Crystal record: MnNiZnCd5 (Amm2)

MnNiZnCd5 was derived from MnNiZn6 (P4/mmm) by replacing 83.3% of the Zn by Cd in an ordered pattern.

The geometry is from PBEsol (Quantum ESPRESSO, 45 Ry cutoff) under symmetry constraints. Single-point runs followed with r2SCAN (VASP). Values from the machine-learned potential PET-OMat-S follow a separate relaxation.

Computing times, on virtual CPUs of a shared Intel Xeon server
Method | k-points | One run
PBEsol (Quantum ESPRESSO) | 7×7×10 | 4.8 min on 16 CPUs
r2SCAN (VASP) | 7×7×10 | not given
PET-OMat-S | n/a | under 1 s on 1 CPU
PBEsol+DMFT (w2dynamics) | 8×6×6 | not given
One run is the wall time to compute the 8-atom cell from scratch, at fixed geometry with those k-points, plus any analysis of its bands, orbitals and charges, which differs between methods. DMFT's k-points and times are for primitive cells, which can have fewer atoms, and one run covers its bands and all the iterations of its loop.

The formation energy's elemental references include antiferromagnetic fcc Mn. The density of states is a broadened average over interpolated bands, and can be 20% or more from the value at the Fermi level itself. The spins were started parallel, and another order may lie lower.

The crystal is orthorhombic (Amm2). Its primitive cell in POSCAR format:
MnNiZnCd5
1.0
5.6913 0.5445 0
0.5445 5.6913 0
0 0 4.2833
Mn Ni Cd Zn
1 1 5 1
Direct
0.0114 0.0114 0
0.435 0.435 0
0.9458 0.5256 0
0.5256 0.9458 0
0.2297 0.2297 0.5
0.7138 0.3087 0.5
0.3087 0.7138 0.5
0.83 0.83 0.5

Property | PBEsol | PET-OMat-S | r2SCAN
Formation energy (eV/atom) | 0.115 | 0.089 | n/a
Spin moment per atom (μB) | 0.43 | n/a | 0.46
Volume per atom (Å³) | 17.18 | 17.59 | n/a
Bulk modulus (GPa) | n/a | 81 | n/a
Density of states within 0.4 eV of E_F (states/eV per atom) | 0.47 | n/a | 0.39

It has no band gap in PBEsol. Dynamical mean-field theory (PBEsol+DMFT in w2dynamics; U = 6 eV and J = 0.76 eV on Mn d; U = 8.5 eV and J = 0.93 eV on Ni d) describes the paramagnet at 600 K. Such results depend on U and J. The paramagnet is a metal whose carriers scatter strongly off the large moments of Mn, so no mass enhancement is given. It has unscreened d moments of up to 3.2 μB.

At 0 K, PET-OMat-S finds no imaginary vibration in a supercell of 64 atoms. In PBEsol it is unstable against its elements.